Relaxed structures from a DFT study of Mo on La's site in La2O3 (P-3m1)

They can include metastable forms and reference structures, such as a clean host or a free molecule. Learned potentials proposed many of the starting structures, and made any amorphous part.

A periodic cell (La47MoO72, charge +4, atomic moments summing to 0.9 μB), relaxed in r2SCAN:
120
Lattice="-11.8058 -6.8161 0 0 -13.6322 0 -7.8705 0 12.2532" pbc="T T T"
O -5.931 -17.04 0.016
O -7.895 -13.629 0.026
O -5.824 -10.265 0.033
O -9.814 -10.184 0.034
O -3.9 -6.823 0.014
O -1.943 -3.319 0.023
O -11.82 -13.761 0.116
O -3.772 -13.533 0.074
O -8.014 -6.774 0.112
O -10.534 -17.453 0.373
O -1.202 -12.093 1.389
La -3.927 -11.293 1.416
La -1.93 -1.168 1.428
La -5.901 -14.76 1.501
La -9.858 -14.679 1.498
La -11.806 -11.353 1.518
La -7.836 -11.37 1.515
La -9.824 -8.031 1.502
La -5.905 -7.968 1.514
La -2.026 -7.927 1.474
La -7.813 -4.595 1.487
La -3.929 -4.527 1.492
Mo -11.535 -18.024 1.858
O -7.942 -15.939 2.043
O -5.85 -12.483 2.141
O -5.909 -5.676 2.138
O -3.901 -2.243 2.123
O -11.836 -16.208 2.182
O -9.823 -12.493 2.166
O -11.813 -9.104 2.194
O -7.857 -9.112 2.178
O -3.96 -9.078 2.19
O -1.973 -5.655 2.152
O -10.119 -5.563 2.186
O -11.802 -18.17 3.771
O -3.764 -11.431 3.805
O -13.763 -7.756 3.803
O -13.728 -14.768 3.909
O -9.893 -14.774 3.877
O -5.926 -14.787 3.914
O -9.82 -7.906 3.933
O -7.916 -4.585 3.866
O -3.943 -4.516 3.934
O -11.797 -11.353 3.965
O -7.827 -11.377 3.977
O -5.901 -7.951 3.961
La -7.908 -15.924 4.563
La -13.779 -12.485 4.587
La -9.825 -12.488 4.614
La -5.828 -12.492 4.563
La -11.825 -9.057 4.593
La -7.87 -9.088 4.611
La -3.91 -9.099 4.591
La -5.898 -5.676 4.601
La -3.886 -2.238 4.554
La -11.819 -15.855 4.728
La -9.812 -5.696 4.734
La -13.776 -19.298 4.845
O -9.889 -17.066 6.036
O -13.786 -10.096 6.026
O -15.671 -20.4 6.072
O -13.707 -17.053 6.075
O -11.804 -13.699 6.096
O -7.884 -13.702 6.107
O -15.723 -13.644 6.109
O -9.841 -10.195 6.098
O -5.771 -10.248 6.12
O -7.911 -6.758 6.109
O -11.817 -6.709 6.08
O -5.956 -3.45 6.119
La -13.745 -14.71 7.636
La -9.821 -14.747 7.645
La -15.761 -11.368 7.604
La -7.865 -11.372 7.611
La -11.78 -11.318 7.603
La -9.825 -7.949 7.623
La -7.838 -4.588 7.646
La -5.931 -1.168 7.587
La -15.796 -18.146 7.713
La -5.872 -7.99 7.659
La -13.814 -7.947 7.676
La -11.808 -4.523 7.71
O -15.681 -15.872 8.35
O -11.799 -15.89 8.307
O -9.84 -12.477 8.252
O -5.906 -12.527 8.284
O -13.767 -12.442 8.251
O -15.754 -9.107 8.272
O -7.854 -9.091 8.261
O -11.83 -9.045 8.257
O -9.841 -5.654 8.295
O -5.881 -5.746 8.333
O -13.814 -5.638 8.332
O -7.882 -2.322 8.287
O -7.887 -11.375 10.043
O -11.789 -11.345 10.035
O -17.706 -7.986 10.016
O -9.829 -7.911 10.013
O -13.712 -14.698 10.118
O -9.829 -14.732 10.07
O -15.745 -11.366 10.086
O -13.85 -7.91 10.131
O -7.849 -4.609 10.137
O -11.814 -4.53 10.14
O -15.844 -18.124 10.229
O -17.708 -14.875 10.221
La -17.781 -19.398 10.731
La -11.756 -15.878 10.74
La -15.616 -15.824 10.744
La -9.848 -12.465 10.737
La -13.746 -12.418 10.713
La -15.784 -9.108 10.727
La -7.975 -9.117 10.74
La -11.824 -9.043 10.708
La -9.859 -5.694 10.742
La -7.867 -2.325 10.707
La -17.672 -12.548 10.756
La -13.806 -5.644 10.763
O -10.079 -9.941 12.104
O -19.563 -7.158 12.103

A periodic cell (La23MoO36, charge +3), relaxed in r2SCAN:
60
Lattice="7.8705 0 -6.1266 -3.9353 6.8161 -6.1266 3.9353 6.8161 6.1266" pbc="T T T"
O 3.799 8.99 -8.5
O 1.853 5.741 -8.318
O 5.89 5.656 -8.308
La 3.786 4.656 -7.717
La 5.77 7.921 -7.605
La 1.885 7.991 -7.486
O 3.908 6.898 -6.23
O 5.749 10.118 -6.206
O 2.026 3.452 -6.148
O -0.138 6.935 -6.057
O 7.763 0.707 -5.767
O 6.481 3.014 -5.731
La 3.89 2.28 -4.665
La 6.067 5.649 -4.6
La -1.967 5.7 -4.605
La 1.997 5.68 -4.644
La -0.098 9.078 -4.613
La 3.931 9.077 -4.553
La 7.916 9.087 -4.593
La 5.764 12.522 -4.609
Mo 7.611 2.112 -4.418
O 8.057 3.995 -4.057
O 4.06 4.579 -4.12
O -2.375 8.248 -4.057
O 7.789 11.44 -4.064
O -0.026 4.594 -4.04
O 5.95 7.927 -3.959
O 1.932 7.981 -3.988
O 6.06 1.231 -3.878
O 3.878 11.366 -3.907
O -0.012 2.315 -2.268
O 3.962 2.259 -2.29
O 2.018 5.685 -2.278
O 6.112 5.683 -2.257
O -0.09 8.95 -2.166
O 9.872 5.665 -2.103
O 3.94 9.069 -2.092
O 7.949 9.179 -2.118
O 1.846 12.559 -2.042
La 4.016 4.551 -1.578
La 1.973 1.272 -1.502
La 7.918 4.425 -1.499
La 0.119 4.537 -1.531
La 1.964 7.9 -1.542
La 5.956 7.959 -1.528
La 9.891 7.959 -1.535
La -0.018 11.197 -1.528
La 3.839 11.371 -1.48
O 2.243 3.546 -0.229
O 5.971 3.375 -0.096
O 3.964 6.688 0.012
O 1.886 10.254 0.011
O 0.058 6.605 0.085
O 7.966 6.879 0.123
La 2.035 5.611 1.48
La 3.917 9.101 1.47
La 5.852 5.718 1.56
O 1.966 7.907 2.129
O 5.896 7.991 2.133
O 3.97 4.47 2.232

A periodic cell (La47MoO72, charge +1, atomic moments summing to 1.8 μB), relaxed in r2SCAN:
120
Lattice="-11.8058 -6.8161 0 0 -13.6322 0 -7.8705 0 12.2532" pbc="T T T"
O -5.948 -17.053 0.017
O -7.911 -13.661 0.016
O -9.846 -10.177 0.016
O -5.858 -10.243 0.016
O -3.902 -6.847 0.017
O -1.959 -3.365 0.016
O -11.815 -13.738 0.067
O -3.842 -13.586 0.065
O -7.96 -6.758 0.064
La -9.816 -14.799 1.469
La -5.892 -14.761 1.51
La -11.808 -11.376 1.51
La -7.872 -11.361 1.495
La -3.921 -11.328 1.467
La -9.874 -7.959 1.468
La -1.992 -7.991 1.467
La -5.915 -7.946 1.508
La -7.894 -4.504 1.467
La -3.937 -4.545 1.495
La -1.923 -1.139 1.466
Mo -11.806 -18.177 1.999
O -11.802 -16.26 2.073
O -9.837 -12.517 2.144
O -5.888 -12.484 2.143
O -1.663 -12.315 2.074
O -7.889 -9.081 2.143
O -5.92 -5.666 2.145
O -1.974 -5.701 2.146
O -10.149 -5.508 2.075
O -3.917 -2.266 2.145
O -7.856 -15.892 2.191
O -11.803 -9.109 2.19
O -3.955 -9.082 2.189
O -13.717 -14.801 3.898
O -9.893 -14.798 3.902
O -7.872 -11.361 3.929
O -3.884 -11.391 3.901
O -13.775 -7.885 3.898
O -9.837 -7.892 3.902
O -5.913 -7.947 3.949
O -7.931 -4.579 3.899
O -3.936 -4.543 3.935
O -11.807 -18.175 3.994
O -5.895 -14.761 3.95
O -11.806 -11.371 3.95
La -7.875 -15.91 4.606
La -13.777 -12.511 4.584
La -9.832 -12.509 4.589
La -5.896 -12.483 4.587
La -11.81 -9.082 4.605
La -7.883 -9.089 4.588
La -3.93 -9.088 4.606
La -5.915 -5.67 4.585
La -3.921 -2.265 4.584
La -13.799 -19.322 4.704
La -11.805 -15.876 4.706
La -9.82 -5.696 4.706
O -15.709 -20.42 6.104
O -13.755 -17.051 6.101
O -9.86 -17.052 6.102
O -11.801 -13.676 6.105
O -7.894 -13.646 6.084
O -13.779 -10.191 6.079
O -9.84 -10.197 6.084
O -5.88 -10.237 6.083
O -11.808 -6.794 6.101
O -7.913 -6.801 6.106
O -3.905 -6.828 6.079
O -5.932 -3.428 6.08
La -15.743 -11.359 7.604
La -11.798 -11.36 7.626
La -7.872 -11.36 7.63
La -5.907 -7.96 7.626
La -5.911 -1.13 7.627
La -15.763 -18.181 7.654
La -13.782 -14.755 7.651
La -9.835 -14.751 7.653
La -13.783 -7.963 7.651
La -9.829 -7.967 7.655
La -11.808 -4.545 7.669
La -7.858 -4.547 7.652
O -15.739 -15.9 8.275
O -11.813 -15.908 8.286
O -13.782 -12.481 8.27
O -9.829 -12.48 8.285
O -5.925 -12.498 8.285
O -15.752 -9.1 8.27
O -11.814 -9.089 8.274
O -7.862 -9.105 8.286
O -13.771 -5.682 8.286
O -9.841 -5.674 8.287
O -5.888 -5.682 8.271
O -7.871 -2.278 8.275
O -15.743 -18.205 10.06
O -17.732 -14.753 10.052
O -9.866 -14.755 10.06
O -13.742 -14.74 10.1
O -15.743 -11.359 10.086
O -11.811 -11.386 10.051
O -7.873 -11.361 10.11
O -17.688 -7.943 10.051
O -13.816 -7.937 10.1
O -9.816 -7.937 10.061
O -7.865 -4.588 10.1
O -11.809 -4.544 10.111
La -15.757 -15.913 10.732
La -11.794 -15.896 10.739
La -17.696 -12.517 10.727
La -13.763 -12.473 10.727
La -15.768 -9.089 10.727
La -11.793 -9.096 10.729
La -13.79 -5.671 10.739
La -9.842 -5.696 10.74
La -7.872 -2.257 10.73
La -17.73 -19.303 10.786
La -9.821 -12.486 10.785
La -7.874 -9.109 10.786
O -17.511 -16.933 12.155
O -10.034 -10.108 12.153
O -7.878 -0.227 12.155

A periodic cell (La47MoO72, charge -3, atomic moments summing to 1.9 μB), relaxed in r2SCAN:
120
Lattice="-11.8058 -6.8161 0 0 -13.6322 0 -7.8705 0 12.2532" pbc="T T T"
O -5.94 -10.214 0.021
O -3.951 -6.824 0.003
O -11.828 -13.767 0.083
O -7.99 -6.714 0.114
O -1.94 -3.44 0.056
La -9.85 -14.864 1.508
La -5.885 -14.763 1.503
La -11.817 -11.414 1.51
La -7.912 -11.345 1.509
La -3.976 -11.299 1.493
La -1.943 -8.085 1.526
La -5.96 -7.924 1.515
La -9.944 -7.8 1.546
La -3.931 -4.573 1.499
La -7.934 -4.496 1.515
La -1.913 -1.203 1.498
O -1.934 -12.478 1.614
Mo -12.06 -18.332 2.011
O -11.659 -16.234 2.147
O -7.937 -9.064 2.147
O -7.848 -15.881 2.194
O -9.843 -12.543 2.157
O -5.939 -12.477 2.152
O -11.777 -9.165 2.181
O -4.013 -9.051 2.183
O -5.922 -5.661 2.163
O -1.978 -5.734 2.157
O -10.044 -5.35 2.18
O -3.929 -2.3 2.154
O -13.743 -14.781 3.923
O -9.867 -14.791 3.945
O -5.873 -14.748 3.949
O -11.812 -11.401 3.947
O -3.935 -11.42 3.901
O -13.815 -7.923 3.907
O -9.823 -7.899 3.946
O -5.954 -7.933 3.95
O -3.935 -4.553 3.947
O -7.901 -11.361 3.95
O -7.886 -4.557 3.958
La -13.659 -19.245 4.529
La -11.832 -15.948 4.593
La -7.857 -15.894 4.644
La -13.773 -12.521 4.606
La -9.859 -12.529 4.611
La -5.902 -12.493 4.603
La -11.821 -9.077 4.615
La -7.896 -9.086 4.604
La -3.94 -9.11 4.611
La -9.888 -5.658 4.61
La -5.915 -5.668 4.609
La -3.931 -2.263 4.603
O -11.755 -18.14 5.305
O -11.831 -13.631 6.104
O -7.88 -13.635 6.13
O -13.783 -10.202 6.094
O -9.861 -10.227 6.126
O -5.914 -10.243 6.082
O -7.871 -6.851 6.149
O -3.925 -6.815 6.087
O -5.895 -3.411 6.109
O -14.089 -16.863 6.187
O -11.813 -7.178 6.213
O -4.024 -0.038 6.194
O -9.479 -3.222 6.251
La -15.755 -18.163 7.622
La -13.812 -14.793 7.605
La -15.736 -11.359 7.619
La -13.756 -7.957 7.632
La -9.869 -7.981 7.642
La -5.964 -7.952 7.645
La -11.797 -4.544 7.638
La -7.872 -4.512 7.645
La -9.79 -14.787 7.677
La -11.787 -11.398 7.683
La -7.898 -11.378 7.672
La -5.859 -1.099 7.672
O -15.819 -15.881 8.315
O -11.796 -15.914 8.266
O -13.778 -12.489 8.281
O -9.834 -12.504 8.33
O -5.945 -12.464 8.334
O -15.728 -9.121 8.303
O -7.886 -9.136 8.322
O -13.753 -5.667 8.264
O -9.854 -5.676 8.27
O -5.88 -5.674 8.276
O -11.832 -9.155 8.368
O -7.803 -2.249 8.389
O -15.726 -18.208 10.047
O -13.755 -14.772 10.02
O -9.847 -14.755 10.147
O -17.785 -14.737 10.061
O -15.738 -11.367 10.071
O -11.789 -11.423 10.149
O -17.627 -7.917 10.086
O -13.835 -7.906 10.118
O -9.83 -7.931 10.058
O -7.881 -4.618 10.106
O -7.915 -11.381 10.155
O -11.802 -4.543 10.164
La -15.769 -15.896 10.721
La -11.82 -15.878 10.749
La -17.689 -12.51 10.736
La -13.773 -12.535 10.74
La -13.784 -5.646 10.744
La -17.73 -19.272 10.823
La -15.754 -9.111 10.75
La -11.818 -9.08 10.764
La -7.885 -9.126 10.823
La -9.855 -5.709 10.754
La -7.819 -2.285 10.773
La -9.816 -12.498 10.929
O -17.435 -16.885 12.079
O -13.784 -17.018 12.244
O -11.943 -13.713 12.211
O -15.733 -13.63 12.206
O -17.698 -10.291 12.202
O -10.08 -9.978 12.168
O -19.56 -7.14 12.153

A periodic cell (La23MoO36, charge -3, atomic moments summing to 1.8 μB), relaxed in r2SCAN:
60
Lattice="7.8705 0 -6.1266 -3.9353 6.8161 -6.1266 3.9353 6.8161 6.1266" pbc="T T T"
O 1.906 5.655 -8.386
O 6.019 5.781 -8.34
La 5.728 8.021 -7.925
La 3.97 4.612 -7.703
La 1.952 7.908 -7.654
O 3.859 9.239 -7.309
O 5.659 3.623 -6.305
O 3.878 6.608 -6.16
O 0.096 6.743 -6.206
O 6.155 10.362 -6.028
La 3.967 9.127 -4.787
La 1.959 5.719 -4.67
La 7.859 9.044 -4.662
La 0.011 9.26 -4.692
Mo 7.725 1.275 -4.575
La 3.896 2.318 -4.596
La 5.922 5.615 -4.649
La -1.949 5.661 -4.626
La 6.015 12.47 -4.647
O -1.968 8.077 -4.318
O 5.859 7.947 -4.072
O 1.975 8.049 -4.106
O 3.937 11.372 -4.075
O 7.975 11.253 -3.962
O 5.869 1.375 -3.871
O 0.035 4.518 -3.943
O 3.904 4.549 -3.947
O 7.873 4.603 -3.797
O 1.933 5.809 -2.27
O 3.912 9.115 -2.26
O 5.878 5.775 -2.207
O -0.063 9.081 -2.248
O 7.842 9.061 -2.209
O 2.017 12.553 -2.184
O 0.018 2.303 -2.112
O 3.917 2.287 -2.101
O 9.838 5.775 -2.002
La 1.952 8.013 -1.591
La 5.869 8.016 -1.559
La 3.931 11.372 -1.573
La 3.9 4.626 -1.515
La 7.82 4.714 -1.472
La 0.027 11.385 -1.474
La 1.961 1.182 -1.391
La 0.06 4.567 -1.446
La 9.839 8.083 -1.426
O 2.157 3.762 -0.125
O 1.986 10.185 -0.085
O 3.964 6.945 -0.026
O 7.783 6.936 0.011
O 5.852 10.215 -0.027
O 0.246 13.447 -0.026
O 5.62 3.713 0.106
O 0.113 6.741 0.072
La 5.885 5.751 1.52
La 3.931 9.088 1.538
La 1.905 5.675 1.586
O 1.992 7.978 2.22
O 5.887 8.027 2.242
O 3.908 4.643 2.285

A periodic cell (La23MoO36, charge +4, net moment 1 μB), relaxed in HSE06:
60
Lattice="7.8705 0 -6.1266 -3.9353 6.8161 -6.1266 3.9353 6.8161 6.1266" pbc="T T T"
O 3.944 9.092 -8.489
O 5.902 5.778 -8.415
O 1.878 5.889 -8.404
La 3.908 4.62 -7.682
La 5.882 7.895 -7.515
La 1.97 7.979 -7.412
O 5.641 3.79 -6.245
O 3.962 6.937 -6.165
O 5.835 10.288 -6.153
O -0.009 6.949 -6.07
O 2.019 10.123 -6.118
O 2.124 3.504 -6.045
O 7.784 6.717 -6.04
O 6.753 1.491 -4.765
La 3.953 2.415 -4.718
La -1.97 5.599 -4.648
La 5.914 5.697 -4.616
La 7.876 9.11 -4.589
La 5.859 12.462 -4.626
La 1.969 5.602 -4.49
La 0.077 8.973 -4.527
La 3.941 9.083 -4.502
Mo 8.181 2.418 -4.288
O -0.021 4.541 -3.964
O 7.824 11.387 -3.997
O 7.889 4.223 -3.941
O 3.974 4.607 -3.865
O 5.9 7.976 -3.921
O -2.217 8.099 -3.922
O 3.924 11.367 -3.933
O 1.99 7.89 -3.85
O 4.058 2.265 -2.258
O 0.02 2.25 -2.229
O 9.824 5.683 -2.249
O -0.021 8.984 -2.155
O 7.899 9.102 -2.181
O 1.907 12.524 -2.196
O 6.021 5.694 -2.129
O 1.973 5.54 -1.975
O 3.949 9.115 -2.049
La 2.011 1.153 -1.635
La -0.027 11.245 -1.588
La -0.153 4.514 -1.496
La 4.097 4.581 -1.532
La 5.957 7.992 -1.517
La 9.846 7.976 -1.54
La 3.914 11.416 -1.532
La 7.944 4.561 -1.409
La 1.999 7.884 -1.444
O 0.122 13.435 -0.212
O 1.91 10.315 0.009
O 3.936 6.755 0.054
O 8.072 6.827 0.051
O 1.279 2.966 0.371
La 5.88 5.697 1.518
La 1.999 5.76 1.502
La 3.965 9.094 1.496
O 3.89 4.438 2.073
O 1.978 7.952 2.119
O 5.978 7.985 2.088

A periodic cell (La23MoO36, charge +3), relaxed in HSE06:
60
Lattice="7.8705 0 -6.1266 -3.9353 6.8161 -6.1266 3.9353 6.8161 6.1266" pbc="T T T"
O 5.889 5.807 -8.431
O 1.918 5.903 -8.417
O 3.956 9.117 -8.427
La 3.93 4.617 -7.664
La 5.897 7.922 -7.52
La 1.962 8 -7.442
O 5.668 3.825 -6.237
O 5.873 10.272 -6.164
O -0.015 6.936 -6.069
O 3.966 6.924 -6.142
O 2.033 10.112 -6.113
O 2.121 3.5 -6.042
O 7.788 6.707 -6.027
La 3.929 2.404 -4.668
La -2.024 5.625 -4.704
La 5.973 12.511 -4.674
O 6.589 1.573 -4.566
La 5.908 5.693 -4.611
La 7.9 9.097 -4.573
La 1.953 5.613 -4.496
La 0.085 8.978 -4.52
La 3.967 9.088 -4.523
Mo 8.111 2.431 -4.257
O -0.029 4.55 -3.979
O 7.842 11.345 -3.953
O 3.996 11.372 -3.998
O 7.882 4.235 -3.899
O 3.962 4.605 -3.852
O 2.008 7.899 -3.862
O 5.921 7.971 -3.913
O -2.26 8.136 -3.924
O 9.8 5.683 -2.282
O 2 12.473 -2.294
O 0.011 2.251 -2.241
O 3.996 2.266 -2.202
O -0.007 8.958 -2.177
O 7.925 9.081 -2.155
O 6.013 5.684 -2.109
O 3.974 9.124 -2.078
O 1.961 5.549 -1.977
La 1.925 1.062 -1.59
La 0.009 11.33 -1.568
La 3.963 11.415 -1.589
La -0.172 4.529 -1.521
La 4.075 4.587 -1.518
La 2.013 7.909 -1.459
La 9.89 7.93 -1.501
La 5.974 7.985 -1.512
La 7.962 4.569 -1.384
O 0.098 13.273 -0.203
O 3.935 6.787 0.01
O 1.928 10.285 0.008
O 8.069 6.847 0.051
O 1.116 2.939 0.343
La 5.926 5.69 1.484
La 1.99 5.761 1.483
La 3.96 9.107 1.488
O 3.888 4.452 1.991
O 1.997 7.935 2.122
O 5.962 7.974 2.09

A periodic cell (La23MoO36, charge +2, net moment 1 μB), relaxed in HSE06:
60
Lattice="7.8705 0 -6.1266 -3.9353 6.8161 -6.1266 3.9353 6.8161 6.1266" pbc="T T T"
O 5.9 5.77 -8.398
O 1.936 5.918 -8.438
O 3.942 9.089 -8.447
La 3.931 4.608 -7.66
La 5.884 7.912 -7.561
La 1.971 7.994 -7.402
O 5.653 3.835 -6.229
O 3.939 6.934 -6.153
O 2.068 10.159 -6.155
O 0.028 6.885 -6.074
O 5.851 10.262 -6.145
O 2.118 3.507 -6.047
O 7.795 6.737 -6.029
O 6.595 1.563 -4.703
La 3.927 2.4 -4.653
La -2.017 5.639 -4.666
La 5.969 12.488 -4.686
La 5.925 5.677 -4.604
La 7.891 9.076 -4.574
La 1.94 5.631 -4.482
La -0.004 9.009 -4.52
La 3.961 9.099 -4.524
Mo 8.098 2.404 -4.296
O -2.196 8.073 -3.952
O 7.846 11.336 -3.952
O 3.995 11.379 -3.981
O 7.878 4.291 -3.93
O -0.022 4.533 -3.946
O 1.981 7.925 -3.878
O 5.906 7.964 -3.908
O 3.956 4.606 -3.842
O 2.02 12.497 -2.271
O -0.019 2.241 -2.188
O 4.01 2.266 -2.186
O 9.809 5.662 -2.243
O -0.022 8.981 -2.172
O 7.917 9.076 -2.15
O 6.005 5.692 -2.11
O 3.966 9.142 -2.086
O 1.963 5.586 -1.987
La 0.036 11.337 -1.557
La 3.976 11.442 -1.571
La 1.92 1.1 -1.525
La -0.134 4.513 -1.464
La 4.067 4.594 -1.502
La 2.005 7.933 -1.459
La 9.861 7.912 -1.494
La 5.947 7.984 -1.503
La 7.932 4.521 -1.434
O 0.136 13.265 -0.2
O 3.973 6.805 -0.018
O 1.932 10.252 0.01
O 8.034 6.869 0.088
O 1.397 3.071 0.373
La 1.959 5.686 1.505
La 5.946 5.72 1.498
La 3.932 9.095 1.516
O 3.929 4.484 2.031
O 1.983 7.914 2.132
O 5.945 8.002 2.127

A periodic cell (La23MoO36, charge +1, net moment 2 μB), relaxed in HSE06:
60
Lattice="7.8705 0 -6.1266 -3.9353 6.8161 -6.1266 3.9353 6.8161 6.1266" pbc="T T T"
O 5.918 5.74 -8.37
O 1.934 5.854 -8.375
O 3.979 9.114 -8.333
La 3.93 4.582 -7.655
La 5.897 7.929 -7.581
La 2.031 8.031 -7.587
O 5.657 3.695 -6.234
O 3.955 6.891 -6.154
O 2.064 10.175 -6.174
O 5.904 10.25 -6.177
O 2.057 3.499 -6.124
O 7.807 6.743 -6.047
O -0.066 6.841 -6.044
La 4.018 2.349 -4.627
La -1.996 5.65 -4.647
La 5.919 5.677 -4.618
La -0.025 9.016 -4.581
La 3.944 9.102 -4.568
La 7.885 9.088 -4.597
La 5.99 12.584 -4.649
La 1.941 5.642 -4.542
Mo 8.104 2.41 -4.288
O 6.398 1.472 -4.192
O 7.86 4.32 -3.965
O -0.01 4.523 -3.951
O -2.187 8.041 -3.976
O 3.993 11.391 -3.998
O 3.955 4.593 -3.878
O 1.974 7.92 -3.915
O 5.896 7.96 -3.939
O 7.85 11.351 -3.949
O 9.807 5.663 -2.268
O 1.996 12.5 -2.251
O -0.019 2.232 -2.209
O -0.015 8.995 -2.211
O 7.899 9.072 -2.189
O 3.975 2.282 -2.146
O 5.996 5.697 -2.141
O 3.945 9.129 -2.135
O 1.962 5.602 -2.027
La 0.01 11.337 -1.559
La 3.968 11.422 -1.562
La 1.918 1.117 -1.495
La -0.1 4.482 -1.463
La 4.052 4.605 -1.517
La 1.993 7.936 -1.495
La 9.857 7.921 -1.508
La 5.933 7.996 -1.521
La 7.94 4.525 -1.445
O 0.021 13.309 -0.183
O 3.99 6.821 -0.044
O 1.924 10.245 -0.009
O 8.039 6.896 0.069
O 1.49 3.114 0.303
La 1.95 5.658 1.492
La 5.947 5.719 1.507
La 3.949 9.082 1.506
O 3.938 4.499 2.027
O 1.983 7.915 2.118
O 5.962 7.997 2.131

A periodic cell (La23MoO36, net moment 1 μB), relaxed in HSE06:
60
Lattice="7.8705 0 -6.1266 -3.9353 6.8161 -6.1266 3.9353 6.8161 6.1266" pbc="T T T"
O 3.959 9.106 -8.53
O 5.904 5.778 -8.405
O 1.966 5.726 -8.254
La 1.969 8.005 -7.753
La 3.956 4.563 -7.659
La 5.908 7.994 -7.63
O 5.672 3.705 -6.265
O 5.844 10.14 -6.235
O 1.935 3.441 -6.088
O 7.828 6.81 -6.085
O 4.072 6.911 -6.145
O 2.085 10.172 -6.148
O -0.04 6.82 -6.032
La -2.009 5.638 -4.67
La 5.87 5.686 -4.65
La 3.917 2.342 -4.582
La 1.899 5.663 -4.589
La 0.115 9.096 -4.636
La 3.974 9.069 -4.606
La 7.899 9.058 -4.581
La 5.943 12.559 -4.597
Mo 8.625 2.725 -4.276
O -2.061 8.064 -4.092
O 7.912 4.441 -4.035
O 4.002 11.346 -3.959
O 7.86 11.32 -3.952
O 5.646 1.069 -3.938
O -0.033 4.531 -3.935
O 3.903 4.608 -3.906
O 2.011 7.918 -3.941
O 5.929 7.944 -3.92
O 5.948 5.642 -2.198
O 9.825 5.712 -2.233
O 0.045 9.016 -2.237
O 2.022 12.489 -2.189
O -0.014 2.269 -2.143
O 1.928 5.64 -2.092
O 3.95 9.075 -2.147
O 7.893 9.055 -2.148
O 3.863 2.34 -2.044
La -0.007 11.343 -1.568
La 1.905 1.099 -1.456
La -0.102 4.535 -1.467
La 7.925 4.539 -1.474
La 3.972 4.612 -1.521
La 1.988 7.937 -1.507
La 5.939 7.935 -1.516
La 3.973 11.347 -1.528
La 9.865 7.945 -1.439
O -0.004 13.294 -0.171
O 7.856 6.736 -0.071
O 3.941 6.802 -0.008
O 1.957 10.225 0.025
O 1.781 3.343 0.216
La 2.07 5.725 1.518
La 6.004 5.711 1.533
La 3.952 9.103 1.531
O 4.038 4.564 2.086
O 1.998 7.959 2.187
O 5.911 7.967 2.195

A periodic cell (La23MoO36, charge -1, net moment 4 μB), relaxed in HSE06:
60
Lattice="7.8705 0 -6.1266 -3.9353 6.8161 -6.1266 3.9353 6.8161 6.1266" pbc="T T T"
O 4.001 9.137 -8.443
O 1.98 5.706 -8.306
O 5.915 5.713 -8.329
La 2.016 7.98 -7.758
La 3.951 4.54 -7.651
La 5.933 7.962 -7.668
O 5.66 3.603 -6.258
O 3.994 6.902 -6.173
O 2.071 10.183 -6.152
O 5.889 10.154 -6.187
O 1.92 3.43 -6.11
O 0.032 6.739 -6.095
O 7.865 6.89 -6.132
La 3.949 2.299 -4.571
La -1.985 5.651 -4.623
La 1.904 5.664 -4.594
La 5.851 5.669 -4.615
La 0.074 9.078 -4.64
La 3.963 9.085 -4.629
La 7.874 9.059 -4.6
La 5.953 12.545 -4.612
Mo 8.632 2.734 -4.275
O -1.918 7.909 -4.074
O 5.762 1.094 -3.977
O 7.836 4.645 -4.016
O 2 7.923 -3.955
O 7.873 11.323 -3.952
O 3.979 11.367 -3.982
O -0.015 4.516 -3.906
O 3.886 4.565 -3.902
O 5.907 7.935 -3.936
O 9.82 5.697 -2.203
O 0.031 9.06 -2.243
O 3.944 9.097 -2.182
O 7.862 9.05 -2.163
O 2.011 12.492 -2.194
O -0.005 2.26 -2.113
O 3.902 2.291 -2.073
O 1.925 5.659 -2.108
O 5.87 5.663 -2.147
La -0.004 11.359 -1.553
La 3.91 4.563 -1.49
La 7.87 4.569 -1.523
La 5.9 7.948 -1.519
La 1.979 7.96 -1.516
La 3.975 11.368 -1.534
La 1.916 1.103 -1.431
La -0.064 4.512 -1.428
La 9.848 7.96 -1.436
O 0.004 13.328 -0.172
O 7.841 6.792 -0.046
O 3.918 6.855 0.007
O 1.972 10.184 0
O 1.917 3.408 0.104
La 2.007 5.735 1.528
La 5.962 5.705 1.526
La 3.941 9.092 1.545
O 3.986 4.563 2.104
O 1.984 7.971 2.218
O 5.905 7.962 2.204

A periodic cell (La23MoO36, charge -2, net moment 3 μB), relaxed in HSE06:
60
Lattice="7.8705 0 -6.1266 -3.9353 6.8161 -6.1266 3.9353 6.8161 6.1266" pbc="T T T"
O 3.921 9.073 -8.495
O 1.98 5.681 -8.314
O 5.91 5.719 -8.327
La 3.946 4.542 -7.664
La 1.983 7.96 -7.739
La 5.92 8.018 -7.736
O 5.612 3.6 -6.258
O 3.954 6.895 -6.161
O 2.081 10.186 -6.169
O 5.862 10.151 -6.224
O 1.915 3.428 -6.101
O 0.046 6.696 -6.118
La 3.943 9.08 -4.65
La 3.922 2.312 -4.568
La -1.984 5.627 -4.637
La 1.895 5.678 -4.583
La 5.84 5.68 -4.636
La 7.887 9.03 -4.614
La 0.042 9.135 -4.597
La 5.952 12.536 -4.627
Mo 8.717 2.767 -4.24
O 7.805 4.636 -4.066
O -1.906 7.874 -4.117
O 5.662 1.039 -3.956
O 5.902 7.942 -3.955
O 7.871 11.304 -3.966
O 3.988 11.357 -3.985
O -0.011 4.516 -3.879
O 3.879 4.577 -3.893
O 1.996 7.923 -3.947
O 5.886 5.659 -2.175
O 9.808 5.777 -2.17
O 0.098 9.05 -2.198
O 3.952 9.09 -2.196
O 7.859 9.054 -2.183
O 2.021 12.5 -2.175
O -0.004 2.277 -2.075
O 3.882 2.296 -2.055
O 1.931 5.656 -2.094
La 7.899 4.51 -1.598
La -0.042 11.363 -1.583
La 3.929 4.563 -1.476
La 2.005 7.945 -1.498
La 5.908 7.933 -1.529
La 3.967 11.36 -1.53
La 1.911 1.096 -1.394
La -0.058 4.544 -1.406
La 9.831 7.99 -1.416
O 0 13.294 -0.151
O 7.809 6.832 -0.044
O 0.001 6.885 -0.003
O 3.972 6.86 -0.019
O 2.018 10.173 0.031
O 1.989 3.446 0.119
La 6.007 5.737 1.521
La 2.012 5.682 1.558
La 3.941 9.096 1.565
O 4.065 4.62 2.107
O 1.994 7.978 2.217
O 5.893 7.977 2.238
